Relaxed structures from a DFT study of B on Sr's site in SrTiO3 (Pm-3m)

They can include metastable forms and reference structures, such as a clean host or a free molecule. Learned potentials proposed many of the starting structures, and made any amorphous part.

A periodic cell (1 B, 36 O, 11 Sr and 12 Ti atoms, charge +1), relaxed in r2SCAN:
60
Lattice="3.9067 7.8133 3.9067 3.9067 3.9067 -7.8133 -3.9067 7.8133 -3.9067" pbc="T T T"
Ti 1.876 9.836 -9.819
Ti 1.878 13.611 -9.794
O 0.039 9.775 -9.653
O 1.893 7.782 -9.505
O 2.037 9.92 -7.796
Sr 0.035 11.703 -7.791
Sr 3.881 11.719 -7.831
O 2.021 13.527 -7.788
O 2.047 7.767 -6.111
O 2.061 15.679 -6.087
O 0.072 5.889 -5.954
O 0.022 9.685 -5.891
Ti 1.908 9.726 -5.931
Ti 1.924 13.7 -5.9
Ti 1.945 5.784 -5.799
Ti -2.037 9.724 -5.801
O 3.975 9.884 -5.758
O 3.985 13.553 -5.774
O 3.943 5.868 -5.748
O -1.971 7.814 -5.745
O 1.884 11.723 -5.738
O 5.807 7.851 -5.58
O 1.931 3.92 -5.459
B 6.277 11.717 -4.466
Sr 0.009 11.705 -3.972
O 1.914 6.079 -3.902
Sr -0.069 7.804 -3.941
Sr 3.847 7.796 -3.894
O 1.927 9.612 -3.906
O -1.898 9.982 -3.881
O 6.083 10.47 -3.913
Sr 3.635 11.73 -3.879
O 6.082 12.971 -3.914
O 1.95 13.811 -3.901
Sr 3.83 15.643 -3.891
O 1.914 17.391 -3.902
O 2.094 3.937 -2.088
O 0.037 2.159 -1.977
Ti 1.901 5.835 -1.996
O 3.93 5.968 -1.965
O -1.804 7.82 -2.017
Ti 1.885 9.739 -2.011
O 3.974 9.727 -2.049
O 2.034 11.699 -2.02
O 0.024 13.486 -2
O 0.026 5.764 -1.937
Ti 5.858 9.834 -1.854
O 0.018 9.857 -1.932
Ti 1.855 13.704 -1.938
O 1.914 7.823 -1.776
Sr -0.007 3.891 -0.033
O 1.945 5.736 0.039
Sr 3.908 7.806 -0.038
O 1.982 9.87 0.042
Sr 0.011 11.739 -0.042
Sr 3.877 11.73 -0.007
O 2.026 13.499 0.026
Ti 1.933 5.739 1.874
O 2.298 7.814 1.949
Ti 1.941 9.886 1.87

A periodic cell (1 B, 36 O, 11 Sr and 12 Ti atoms, charge -1), relaxed in r2SCAN:
60
Lattice="3.9067 7.8133 3.9067 3.9067 3.9067 -7.8133 -3.9067 7.8133 -3.9067" pbc="T T T"
O 1.922 11.749 -9.643
Sr -0.007 11.707 -7.85
O 1.991 5.981 -7.799
Sr 0.019 7.85 -7.838
O -1.834 9.795 -7.784
O 1.833 9.761 -7.787
Sr 3.873 11.754 -7.837
O 2.066 13.738 -7.789
Sr 3.903 15.604 -7.793
O 3.911 9.572 -6.02
O 0.011 13.547 -5.987
Ti 2.046 5.827 -5.925
O -1.692 7.839 -5.898
Ti -2.005 9.719 -5.861
Ti 5.726 9.729 -5.885
Ti 1.883 9.762 -5.884
O 5.598 11.751 -5.891
Ti 1.944 13.697 -5.884
O 3.903 17.408 -5.914
O 2.012 3.93 -5.753
O 1.787 7.821 -5.797
O 2.127 11.736 -5.847
Ti 5.855 13.623 -5.849
O 1.792 15.654 -5.801
O 3.916 6.07 -5.724
O 0.021 9.942 -5.744
O 3.887 13.86 -5.72
Sr 0.036 3.912 -3.881
O -1.686 5.851 -3.87
O 1.83 5.896 -3.879
Sr -0.003 7.825 -3.895
Sr 3.875 7.814 -3.868
O 5.61 9.727 -3.876
O 2.093 9.812 -3.883
O -1.97 9.869 -3.892
Sr -0.009 11.721 -3.926
Sr 3.937 11.72 -3.925
O 1.755 13.681 -3.838
O 3.908 13.514 -2.091
O -1.826 3.943 -1.953
Ti -1.985 5.869 -2.008
Ti 1.937 5.851 -1.97
Ti -1.958 9.714 -2.023
O 0.006 9.651 -2.047
Ti 5.884 9.818 -2.003
Ti 2.103 13.679 -1.962
O 1.841 3.931 -1.926
O 2.091 7.842 -1.926
Ti 1.955 9.792 -1.95
O -1.709 11.789 -1.924
O 1.733 11.785 -1.908
O 0.034 5.982 -1.757
O 3.876 9.933 -1.784
O 0.007 14.104 -1.532
B -0.003 15.037 -0.599
Sr -0.024 3.852 -0.071
Sr 3.912 7.844 -0.029
O 1.812 9.792 0.026
O 2.19 5.898 0.063
O 3.907 9.723 1.782

A periodic cell (1 B, 78 O, 25 Sr and 26 Ti atoms, charge +1), relaxed in r2SCAN:
130
Lattice="11.72 3.9067 0 0 11.72 -3.9067 3.9067 0 11.72" pbc="T T T"
O 9.819 11.763 -2.26
O 7.865 13.661 -2.07
O 3.929 9.7 -1.961
Ti 1.885 9.787 -2.011
Ti 5.822 9.755 -1.957
O 7.839 9.823 -1.952
Ti 9.751 9.871 -1.97
O 2.058 11.713 -1.97
O 0.016 5.8 -1.924
O 1.935 7.808 -1.853
O 5.847 11.714 -1.865
O 11.735 13.638 -1.835
Ti 9.764 13.753 -1.847
O 2.015 2.076 0.015
Sr 3.875 3.9 0.015
O 10.003 5.149 -0.016
O 2.006 5.778 0.023
O 5.807 5.928 0.002
Sr 3.887 7.81 -0.016
Sr 7.731 7.849 0.009
Sr 11.768 7.825 0.003
O 5.841 9.683 0.004
O 2.02 9.867 0.03
O 9.784 10.012 -0.019
Sr 3.921 11.703 -0.008
Sr 7.779 11.716 0.018
Sr 11.75 11.708 0.007
O 9.722 13.434 -0.005
Sr 7.549 3.89 0.057
O 9.798 7.764 1.643
O 7.859 5.858 1.818
Ti 1.889 1.893 1.904
O 5.872 3.903 1.909
O 1.998 7.82 1.879
Ti 1.962 9.74 1.899
O 7.832 9.717 1.924
Ti 9.763 9.729 1.913
O 11.735 9.773 1.944
O 5.918 11.711 1.891
O 11.733 13.63 1.912
Ti 5.806 1.931 1.979
O 3.923 1.977 1.99
Ti 1.963 5.827 1.978
O 3.929 5.843 2.012
Ti 9.776 5.808 2.047
Ti 5.857 5.87 1.965
O 5.857 7.806 2.027
O 3.915 9.798 2.025
Ti 5.863 9.775 1.971
Ti 9.775 13.643 1.992
O 1.967 3.916 2.089
O 11.738 5.902 2.06
O 9.746 11.707 2.128
O 9.737 3.907 2.366
O 1.999 1.832 3.937
O 5.917 2.004 3.911
Sr 3.927 3.888 3.895
Sr 11.771 3.895 3.92
O 5.948 5.803 3.901
O 9.717 6.089 3.894
Sr 3.946 7.781 3.873
Sr 7.796 7.843 3.926
Sr 11.737 7.808 3.911
O 9.79 9.578 3.879
O 5.907 9.824 3.905
O 13.669 9.925 3.946
Sr 3.95 11.717 3.892
Sr 7.797 11.704 3.917
Sr 11.69 11.656 3.869
O 9.849 13.807 3.909
Sr 7.77 3.902 3.978
O 13.615 13.544 3.961
O 9.846 3.902 5.687
O 13.764 7.81 5.743
O 9.884 11.721 5.721
Ti 13.682 5.829 5.801
O 3.925 5.947 5.841
O 11.736 5.917 5.823
O 5.996 7.8 5.797
O 3.932 9.557 5.783
Ti 9.73 9.746 5.849
Ti 13.652 13.537 5.787
O 3.919 1.894 5.897
Ti 5.867 1.965 5.896
O 7.838 2.004 5.897
O 5.811 3.902 5.915
O 7.843 5.77 5.919
Ti 9.769 5.84 5.892
Ti 5.869 5.896 5.871
O 11.747 9.699 5.877
Ti 13.668 9.706 5.881
Ti 5.783 9.808 5.883
O 7.841 9.852 5.851
O 5.813 11.721 5.877
Ti 9.716 13.651 5.873
O 13.641 3.906 6.028
O 9.721 7.808 6.005
O 11.789 13.794 5.989
O 13.608 11.735 6.175
O 5.883 1.892 7.816
Sr 3.964 3.937 7.788
Sr 7.806 3.892 7.847
Sr 11.718 3.889 7.82
O 9.864 5.725 7.819
O 5.846 5.925 7.82
Sr 3.967 7.818 7.813
Sr 7.801 7.819 7.815
Sr 11.683 7.841 7.787
O 13.709 9.53 7.843
O 5.907 9.645 7.817
O 9.777 9.867 7.81
Sr 7.75 11.707 7.802
Sr 11.622 11.698 7.831
O 9.723 13.577 7.815
O 13.91 14.382 7.799
O 13.631 5.996 7.858
O 7.839 1.858 9.736
O 3.931 2.157 9.706
O 5.984 3.919 9.711
O 13.998 3.904 9.745
O 7.846 5.942 9.718
Ti 13.664 6.002 9.689
O 9.879 7.797 9.67
Ti 5.783 1.931 9.794
Ti 5.855 5.857 9.778
Ti 9.746 5.85 9.778
O 9.692 3.9 9.867
O 11.787 5.727 9.888
O 13.608 7.79 10.071
B 14.085 3.906 11.144

A periodic cell (1 B, 36 O, 11 Sr and 12 Ti atoms, charge +1), relaxed in HSE06:
60
Lattice="3.9067 7.8133 3.9067 3.9067 3.9067 -7.8133 -3.9067 7.8133 -3.9067" pbc="T T T"
Ti 1.858 9.841 -9.83
Ti 1.861 13.601 -9.793
O 0.053 9.757 -9.671
O 1.926 7.774 -9.523
O 2.033 9.902 -7.794
Sr 0.025 11.702 -7.766
Sr 3.862 11.721 -7.835
O 2.024 13.546 -7.789
O 2.042 7.767 -6.099
O 2.049 15.679 -6.078
O 0.092 5.875 -5.942
O 0.043 9.7 -5.882
Ti 1.904 9.717 -5.948
Ti 1.913 13.695 -5.909
Ti 1.93 5.771 -5.78
O 3.958 5.883 -5.757
O -1.944 7.817 -5.764
Ti -2.049 9.715 -5.781
O 3.983 9.863 -5.769
O 1.903 11.725 -5.751
O 3.99 13.579 -5.78
O 5.83 7.862 -5.598
O 1.953 3.919 -5.455
B 6.247 11.718 -4.473
Sr 0.004 11.701 -3.973
O 1.929 6.067 -3.899
Sr -0.063 7.802 -3.938
Sr 3.847 7.795 -3.89
O 1.943 9.627 -3.9
O -1.897 9.959 -3.877
O 6.067 10.478 -3.92
Sr 3.611 11.731 -3.876
O 6.071 12.964 -3.918
O 1.958 13.801 -3.899
Sr 3.828 15.638 -3.893
O 1.938 17.403 -3.902
O 2.079 3.947 -2.067
O 0.057 2.13 -1.983
Ti 1.891 5.831 -1.993
O 3.947 5.957 -1.961
O -1.828 7.819 -2.003
Ti 1.87 9.739 -2.024
O 3.988 9.745 -2.03
O 2.02 11.701 -2.014
O 0.041 13.518 -1.996
O 0.045 5.796 -1.937
O 0.03 9.83 -1.935
Ti 1.837 13.704 -1.943
O 1.941 7.829 -1.791
Ti 5.843 9.829 -1.832
Sr -0.01 3.896 -0.034
O 1.956 5.761 0.043
Sr 3.907 7.809 -0.041
O 1.98 9.862 0.047
Sr -0.005 11.729 -0.045
Sr 3.87 11.73 -0.01
O 2.028 13.511 0.03
Ti 1.918 5.74 1.866
O 2.268 7.817 1.949
Ti 1.924 9.885 1.859

A periodic cell (1 B, 36 O, 11 Sr and 12 Ti atoms, net moment 1 μB), relaxed in HSE06:
60
Lattice="3.9067 7.8133 3.9067 3.9067 3.9067 -7.8133 -3.9067 7.8133 -3.9067" pbc="T T T"
Ti 1.864 9.846 -9.821
Ti 1.861 13.616 -9.81
O 0.053 9.761 -9.67
O 1.905 7.782 -9.507
O 2.035 9.915 -7.791
Sr 0.051 11.716 -7.771
Sr 3.861 11.726 -7.828
O 2.031 13.517 -7.776
O 2.035 7.774 -6.12
O 2.059 15.666 -6.102
O 0.036 9.695 -5.895
Ti 1.902 9.71 -5.942
Ti 1.919 13.698 -5.906
Ti 1.935 5.769 -5.762
O -1.937 7.743 -5.764
Ti -2.02 9.761 -5.821
O 3.984 9.855 -5.765
O 3.994 13.576 -5.781
O 3.942 5.89 -5.728
O 1.894 11.708 -5.741
O 5.824 7.865 -5.566
O 1.961 3.927 -5.45
B 6.241 11.726 -4.484
Sr 0.014 11.71 -3.968
O 1.901 6.099 -3.907
Sr -0.101 7.816 -3.935
Sr 3.846 7.8 -3.88
O 1.924 9.603 -3.911
O 6.067 10.486 -3.932
Sr 3.613 11.731 -3.88
O 6.069 12.967 -3.927
O 1.948 13.785 -3.925
Sr 3.826 15.62 -3.893
O 1.93 17.378 -3.948
O -1.892 9.981 -3.81
O 2.089 3.993 -2.079
O 3.991 9.741 -2.052
O 0.017 2.16 -1.991
Ti 1.895 5.836 -1.982
O 3.944 5.971 -1.974
O -1.835 7.809 -2.007
Ti 1.871 9.748 -2.021
O 2.019 11.67 -2.029
O 0.03 13.493 -2
O 3.996 13.668 -2.046
O 0.04 5.801 -1.926
O 0.03 9.82 -1.913
Ti 1.849 13.738 -1.931
O 1.95 7.837 -1.768
Ti 5.851 9.817 -1.837
Sr -0.009 3.881 -0.041
Sr 3.921 7.813 -0.021
O 1.977 9.882 0.043
Sr 0.009 11.727 -0.046
Sr 3.88 11.727 -0.012
O 2.038 13.482 0.039
O 1.953 5.743 0.052
Ti 1.93 5.736 1.875
O 2.259 7.818 1.937
Ti 1.956 9.9 1.856

A periodic cell (1 B, 36 O, 11 Sr and 12 Ti atoms, charge -1), relaxed in HSE06:
60
Lattice="3.9067 7.8133 3.9067 3.9067 3.9067 -7.8133 -3.9067 7.8133 -3.9067" pbc="T T T"
O 1.958 11.763 -9.656
Sr 0.012 7.848 -7.861
O 1.968 5.977 -7.783
O -1.853 9.806 -7.76
O 1.859 9.786 -7.771
Sr -0.006 11.711 -7.849
Sr 3.867 11.736 -7.848
O 2.03 13.733 -7.763
Sr 3.901 15.577 -7.804
Ti 2.077 5.822 -5.955
O 3.912 9.622 -5.982
O -1.713 7.852 -5.892
Ti -2.022 9.693 -5.885
Ti 5.711 9.708 -5.902
Ti 1.861 9.756 -5.903
O 5.612 11.776 -5.885
O 0.01 13.601 -5.938
Ti 5.841 13.594 -5.867
Ti 1.933 13.691 -5.914
O 3.905 17.45 -5.885
O 1.985 3.943 -5.75
O 1.832 7.838 -5.8
O 0.03 9.923 -5.762
O 2.09 11.748 -5.824
O 1.826 15.661 -5.792
O 3.922 6.047 -5.732
O 3.881 13.841 -5.738
Sr 0.035 3.888 -3.893
O -1.696 5.847 -3.862
O 1.866 5.901 -3.857
Sr 0.017 7.814 -3.911
Sr 3.867 7.805 -3.879
O 2.06 9.811 -3.867
O -1.942 9.874 -3.874
Sr -0.006 11.707 -3.944
Sr 3.919 11.709 -3.937
O 5.622 9.736 -3.848
O 1.786 13.696 -3.821
Ti -1.944 9.681 -2.051
O 3.913 13.551 -2.06
Ti -1.984 5.839 -2.041
Ti 1.928 5.829 -1.994
O 0.005 9.691 -2.001
Ti 1.963 9.769 -1.965
Ti 5.895 9.816 -2.028
Ti 2.123 13.66 -1.993
O 1.882 3.947 -1.913
O -1.851 3.965 -1.929
O 2.047 7.857 -1.91
O -1.756 11.808 -1.906
O 1.772 11.796 -1.903
O 0.046 5.958 -1.764
O 3.871 9.903 -1.798
O 0.003 14.074 -1.55
B -0.002 15.001 -0.631
Sr -0.037 3.853 -0.085
Sr 3.907 7.837 -0.061
O 1.839 9.815 0.04
O 2.16 5.899 0.089
O 3.909 9.756 1.818

A periodic cell (1 B, 36 O, 11 Sr and 12 Ti atoms, charge +1), relaxed in DD-RSH-CAM:
60
Lattice="3.9067 7.8133 3.9067 3.9067 3.9067 -7.8133 -3.9067 7.8133 -3.9067" pbc="T T T"
Ti 1.856 9.841 -9.825
Ti 1.86 13.598 -9.789
O 0.051 9.748 -9.67
O 1.942 7.771 -9.545
O 1.94 15.68 -9.533
O 2.026 9.886 -7.793
Sr 0.027 11.7 -7.753
Sr 3.849 11.719 -7.841
O 2.02 13.562 -7.791
O 2.035 7.769 -6.082
O 2.037 15.682 -6.062
O 0.1 5.866 -5.926
O 0.047 9.711 -5.873
Ti 1.903 9.716 -5.943
Ti 1.911 13.698 -5.907
Ti 1.938 5.767 -5.766
O 3.957 5.891 -5.759
O -1.927 7.813 -5.779
Ti -2.05 9.713 -5.781
O 3.985 9.841 -5.79
O 1.918 11.728 -5.762
O 3.991 13.603 -5.796
O 1.965 3.918 -5.456
B 6.215 11.72 -4.472
Sr 0.006 11.695 -3.974
O 1.943 6.048 -3.895
Sr -0.063 7.799 -3.936
Sr 3.853 7.794 -3.89
O 1.951 9.645 -3.9
O -1.896 9.939 -3.878
O 6.039 10.482 -3.931
Sr 3.604 11.733 -3.872
O 6.043 12.962 -3.924
O 1.962 13.788 -3.901
Sr 3.827 15.638 -3.887
O 1.95 17.418 -3.899
O 0.054 2.118 -1.985
O 2.068 3.946 -2.046
Ti 1.893 5.835 -1.988
O 3.948 5.942 -1.961
O -1.837 7.818 -1.982
Ti 1.875 9.739 -2.022
O 3.992 9.757 -2.014
O 2.009 11.703 -2.008
O 0.038 13.532 -2
O 0.048 5.813 -1.935
O 0.035 9.81 -1.937
Ti 1.839 13.702 -1.941
O 1.954 7.831 -1.812
Ti 5.848 9.835 -1.823
Sr -0.011 3.897 -0.034
O 1.963 5.775 0.036
Sr 3.916 7.809 -0.04
O 1.982 9.852 0.042
Sr -0.007 11.725 -0.048
Sr 3.873 11.735 -0.009
O 2.027 13.523 0.03
Ti 1.927 9.885 1.845
Ti 1.92 5.743 1.853
O 2.241 7.82 1.956

A periodic cell (1 B, 36 O, 11 Sr and 12 Ti atoms, net moment 1 μB), relaxed in DD-RSH-CAM:
60
Lattice="3.9067 7.8133 3.9067 3.9067 3.9067 -7.8133 -3.9067 7.8133 -3.9067" pbc="T T T"
Ti 1.863 9.842 -9.816
Ti 1.863 13.61 -9.804
O 0.051 9.755 -9.68
O 1.909 7.785 -9.527
O 2.024 9.896 -7.795
Sr 0.051 11.715 -7.762
Sr 3.853 11.725 -7.834
O 2.025 13.534 -7.775
O 2.026 7.769 -6.108
O 2.048 15.669 -6.097
O 0.041 9.703 -5.886
Ti 1.907 9.709 -5.939
Ti 1.929 13.699 -5.903
Ti 1.944 5.765 -5.753
O -1.914 7.715 -5.782
Ti -2.015 9.759 -5.816
O 3.98 9.84 -5.786
O 1.906 11.708 -5.761
O 3.987 13.595 -5.798
O 3.939 5.893 -5.727
O 5.832 7.873 -5.572
O 1.972 3.922 -5.448
B 6.212 11.729 -4.486
Sr 0.019 11.707 -3.966
O 1.937 17.373 -3.963
O 1.91 6.088 -3.901
Sr -0.099 7.813 -3.93
Sr 3.853 7.797 -3.879
O 1.932 9.617 -3.913
O 6.041 10.492 -3.944
Sr 3.599 11.73 -3.877
O 6.043 12.962 -3.93
O 1.956 13.769 -3.925
Sr 3.829 15.617 -3.89
O -1.891 9.987 -3.784
O 2.08 4.017 -2.064
O -0.002 2.159 -1.991
Ti 1.9 5.845 -1.98
O 3.948 5.964 -1.971
O -1.847 7.81 -1.988
Ti 1.879 9.747 -2.018
O 3.992 9.749 -2.046
O 2.01 11.667 -2.023
O 0.028 13.507 -2.003
O 4.002 13.651 -2.03
O 0.04 5.822 -1.927
O 0.035 9.802 -1.91
Ti 1.851 13.727 -1.927
O 1.965 7.841 -1.784
Ti 5.859 9.822 -1.833
Sr -0.008 3.889 -0.041
O 1.957 5.763 0.049
Sr 3.931 7.809 -0.022
O 1.979 9.873 0.037
Sr 0.009 11.716 -0.047
Sr 3.883 11.733 -0.014
O 2.033 13.488 0.038
Ti 1.968 9.901 1.846
Ti 1.934 5.739 1.868
O 2.237 7.822 1.944

A periodic cell (1 B, 36 O, 11 Sr and 12 Ti atoms, charge -1), relaxed in DD-RSH-CAM:
60
Lattice="3.9067 7.8133 3.9067 3.9067 3.9067 -7.8133 -3.9067 7.8133 -3.9067" pbc="T T T"
O 1.975 11.762 -9.662
Sr 0.015 7.852 -7.865
O 1.956 5.974 -7.786
O -1.869 9.803 -7.765
O 1.87 9.785 -7.773
Sr -0.005 11.711 -7.845
Sr 3.867 11.739 -7.849
O 2.015 13.728 -7.762
Sr 3.898 15.572 -7.803
O 3.904 9.645 -5.965
Ti 2.068 5.824 -5.947
O -1.722 7.849 -5.897
Ti -2.012 9.7 -5.875
Ti 5.699 9.721 -5.891
Ti 1.869 9.758 -5.897
O 5.619 11.776 -5.891
O 0.009 13.619 -5.915
Ti 5.849 13.604 -5.859
Ti 1.935 13.691 -5.903
O 3.906 17.46 -5.874
O 1.974 3.94 -5.755
O 1.85 7.839 -5.808
O 0.031 9.907 -5.776
O 2.068 11.748 -5.828
O 3.88 13.824 -5.754
O 1.841 15.656 -5.797
O 3.92 6.031 -5.745
Sr 0.038 3.884 -3.888
O -1.706 5.841 -3.865
O 1.888 5.897 -3.855
Sr 0.02 7.815 -3.907
Sr 3.871 7.801 -3.878
O 5.628 9.734 -3.851
O 2.04 9.807 -3.869
O -1.928 9.871 -3.876
Sr -0.01 11.703 -3.945
Sr 3.92 11.712 -3.933
O 1.811 13.695 -3.822
Ti -1.982 5.848 -2.033
Ti 1.934 5.835 -1.985
Ti -1.949 9.689 -2.042
O 0.003 9.71 -1.989
Ti 1.959 9.775 -1.957
Ti 5.893 9.818 -2.018
O 3.918 13.567 -2.045
Ti 2.134 13.668 -1.981
O 1.895 3.947 -1.917
O -1.866 3.961 -1.93
O 2.03 7.856 -1.914
O -1.784 11.812 -1.912
O 1.796 11.795 -1.909
O 0.047 5.943 -1.784
O 3.869 9.888 -1.816
O 0.002 14.054 -1.571
B -0.002 14.976 -0.657
Sr -0.037 3.856 -0.083
Sr 3.908 7.843 -0.065
O 1.853 9.813 0.035
O 2.132 5.895 0.089
O 3.911 9.768 1.828

A periodic cell (36 O, 12 Sr and 12 Ti atoms), relaxed in DD-RSH-CAM:
60
Lattice="3.9067 7.8133 3.9067 3.9067 3.9067 -7.8133 -3.9067 7.8133 -3.9067" pbc="T T T"
O 1.904 11.728 -9.744
O 1.992 5.874 -7.797
O -1.907 9.78 -7.794
O 1.919 9.768 -7.789
Sr -0.011 11.709 -7.839
O 1.992 13.686 -7.793
Ti 1.956 5.848 -5.891
Ti -1.978 9.74 -5.891
O 3.922 9.722 -5.892
Ti 1.928 9.759 -5.89
O 0.005 13.628 -5.892
Ti 1.937 13.661 -5.892
O 3.908 17.54 -5.887
O 1.998 3.912 -5.85
O 3.902 5.909 -5.807
O -1.903 7.827 -5.848
O 1.91 7.821 -5.837
O 0.014 9.82 -5.805
O 2.004 11.729 -5.848
O 5.822 11.733 -5.839
O 3.908 13.73 -5.808
O 1.91 15.633 -5.838
O -1.91 5.873 -3.885
O 1.908 5.861 -3.887
Sr -0.006 7.799 -3.927
Sr 3.897 7.803 -3.927
O -1.993 9.768 -3.891
O 1.998 9.777 -3.885
O 5.825 9.767 -3.886
Sr -0.012 11.709 -3.924
Sr 3.9 11.707 -3.931
O 1.908 13.675 -3.888
Sr 3.896 15.612 -3.929
Ti -1.963 5.834 -1.989
Ti 1.94 5.835 -1.982
Ti -1.95 9.743 -1.984
O -0.003 9.724 -1.989
Ti 1.954 9.743 -1.982
Ti 5.853 9.75 -1.986
Ti 1.946 13.647 -1.991
O 3.899 13.636 -1.978
O -1.904 3.919 -1.94
O 1.913 3.921 -1.932
O 0.008 5.914 -1.896
O 2.003 7.825 -1.942
O 3.904 9.817 -1.899
O -1.904 11.733 -1.942
O 1.903 11.731 -1.931
O 0.003 13.726 -1.898
Sr -0.013 3.888 -0.023
O 2 5.875 0.02
Sr -0.013 7.805 -0.021
Sr 3.9 7.792 -0.025
O 1.914 9.769 0.018
Sr -0.004 11.701 -0.029
Sr 3.9 11.703 -0.024
Ti 1.934 5.838 1.921
Ti 1.932 9.739 1.921
O 3.912 9.728 1.92
Sr 3.897 7.798 3.882
